Relaxed structures: PdTaNbSe6

Biaxial strain was applied to a sheet of PdTaNbSe6 in its plane. Positive strain is tensile. Only the atoms relaxed in the strained cells.

A sheet of PdTaNbSe6, relaxed in LDA (VASP):
9
Lattice="9.4125 -0.0123 0 -0.5771 3.2573 0 0 0 16.8765" pbc="T T F"
Se 1.426 0.253 6.481
Se 6.888 2.9 7.016
Se 4.434 0.785 7.099
Ta 2.381 2.102 8.003
Pd 8.829 3.244 8.435
Nb 6.46 1.145 8.866
Se 1.947 0.345 9.845
Se 4.402 2.46 9.773
Se 7.411 2.993 10.393

A sheet of PdTaNbSe6, +1.2% biaxial strain in its plane, relaxed in LDA (VASP):
9
Lattice="9.5254 -0.0125 0 -0.584 3.2966 0 0 0 16.8765" pbc="T T F"
Se 1.459 0.259 6.505
Se 6.975 2.936 7.032
Se 4.477 0.793 7.111
Ta 2.422 2.129 8.004
Pd 8.934 3.283 8.435
Nb 6.525 1.156 8.865
Se 1.966 0.348 9.829
Se 4.464 2.491 9.758
Se 7.483 3.026 10.369

A sheet of PdTaNbSe6, +2.4% biaxial strain in its plane, relaxed in LDA (VASP):
9
Lattice="9.6384 -0.0127 0 -0.5909 3.3357 0 0 0 16.8765" pbc="T T F"
Se 1.493 0.265 6.529
Se 7.062 2.971 7.047
Se 4.52 0.801 7.123
Ta 2.463 2.157 8.007
Pd 9.04 3.322 8.435
Nb 6.59 1.168 8.864
Se 4.527 2.522 9.745
Se 1.987 0.352 9.815
Se 7.555 3.059 10.345

A sheet of PdTaNbSe6, +4.8% biaxial strain in its plane, relaxed in LDA (VASP):
9
Lattice="9.8643 -0.013 0 -0.6048 3.4139 0 0 0 16.8765" pbc="T T F"
Se 1.563 0.277 6.579
Se 4.598 0.814 7.147
Se 7.242 3.043 7.068
Ta 2.541 2.211 8.021
Pd 9.253 3.4 8.436
Nb 6.724 1.191 8.85
Se 4.658 2.586 9.717
Se 2.023 0.358 9.796
Se 7.697 3.124 10.295
